Relaxed structures: LaCuCoP2

In LaCuCoP2, every La atom was replaced by Y, Nd or Lu. Each began in the structure of LaCuCoP2, and the atoms and the lattice relaxed within its symmetry.

LaCuCoP2 (I-4m2), relaxed in PBEsol (VASP):
{"group": "I-4m2", "cell": {"a": 3.941, "c": 9.827}, "sites": [["Co", "2c", 0, 0.5, 0.25], ["Cu", "2d", 0, 0.5, 0.75], ["La", "2a", 0, 0, 0], ["P", "4e", 0, 0, 0.3688]]}

LaCuCoP2 (I-4m2), relaxed in LDA (Quantum ESPRESSO):
{"group": "I-4m2", "cell": {"a": 3.898, "c": 9.885}, "sites": [["Co", "2c", 0, 0.5, 0.25], ["Cu", "2d", 0, 0.5, 0.75], ["La", "2a", 0, 0, 0], ["P", "4e", 0, 0, 0.3663]]}

LaCuCoP2 (I-4m2), relaxed in r2SCAN (VASP) (doubtful: it relaxed to a cell whose proportions differ from the given one's by over 8%):
{"group": "I-4m2", "cell": {"a": 3.867, "c": 10.955}, "sites": [["Co", "2c", 0, 0.5, 0.25], ["Cu", "2d", 0, 0.5, 0.75], ["La", "2a", 0, 0, 0], ["P", "4e", 0, 0, 0.3573]]}

LaCuCoP2 (I-4m2), relaxed in mBEEF (VASP) (doubtful: it relaxed to a cell whose proportions differ from the given one's by over 8%):
{"group": "I-4m2", "cell": {"a": 3.863, "c": 10.823}, "sites": [["Co", "2c", 0, 0.5, 0.25], ["Cu", "2d", 0, 0.5, 0.75], ["La", "2a", 0, 0, 0], ["P", "4e", 0, 0, 0.3582]]}

LaCuCoP2 (I-4m2), relaxed in WC (SIESTA):
{"group": "I-4m2", "cell": {"a": 3.966, "c": 9.839}, "sites": [["Co", "2c", 0, 0.5, 0.25], ["Cu", "2d", 0, 0.5, 0.75], ["La", "2a", 0, 0, 0], ["P", "4e", 0, 0, 0.3695]]}

YCuCoP2 (I-4m2), relaxed in PBEsol (VASP):
{"group": "I-4m2", "cell": {"a": 3.813, "c": 9.55}, "sites": [["Co", "2c", 0, 0.5, 0.25], ["Cu", "2d", 0, 0.5, 0.75], ["P", "4e", 0, 0, 0.3782], ["Y", "2a", 0, 0, 0]]}

YCuCoP2 (I-4m2), relaxed in LDA (Quantum ESPRESSO):
{"group": "I-4m2", "cell": {"a": 3.782, "c": 9.454}, "sites": [["Co", "2c", 0, 0.5, 0.25], ["Cu", "2d", 0, 0.5, 0.75], ["P", "4e", 0, 0, 0.3779], ["Y", "2a", 0, 0, 0]]}

LuCuCoP2 (I-4m2), relaxed in PBEsol (VASP):
{"group": "I-4m2", "cell": {"a": 3.767, "c": 9.482}, "sites": [["Co", "2c", 0, 0.5, 0.25], ["Cu", "2d", 0, 0.5, 0.75], ["Lu", "2a", 0, 0, 0], ["P", "4e", 0, 0, 0.3806]]}

LuCuCoP2 (I-4m2), relaxed in mBEEF (VASP):
{"group": "I-4m2", "cell": {"a": 3.785, "c": 9.379}, "sites": [["Co", "2c", 0, 0.5, 0.25], ["Cu", "2d", 0, 0.5, 0.75], ["Lu", "2a", 0, 0, 0], ["P", "4e", 0, 0, 0.3807]]}

LuCuCoP2 (I-4m2), relaxed in WC (SIESTA):
{"group": "I-4m2", "cell": {"a": 3.78, "c": 9.508}, "sites": [["Co", "2c", 0, 0.5, 0.25], ["Cu", "2d", 0, 0.5, 0.75], ["Lu", "2a", 0, 0, 0], ["P", "4e", 0, 0, 0.3811]]}

LuCuCoP2 (I-4m2), held on the lattice of LaCuCoP2, relaxed in PBEsol (VASP):
{"group": "I-4m2", "cell": {"a": 3.941, "c": 9.826}, "sites": [["Co", "2c", 0, 0.5, 0.25], ["Cu", "2d", 0, 0.5, 0.75], ["Lu", "2a", 0, 0, 0], ["P", "4e", 0, 0, 0.3762]]}
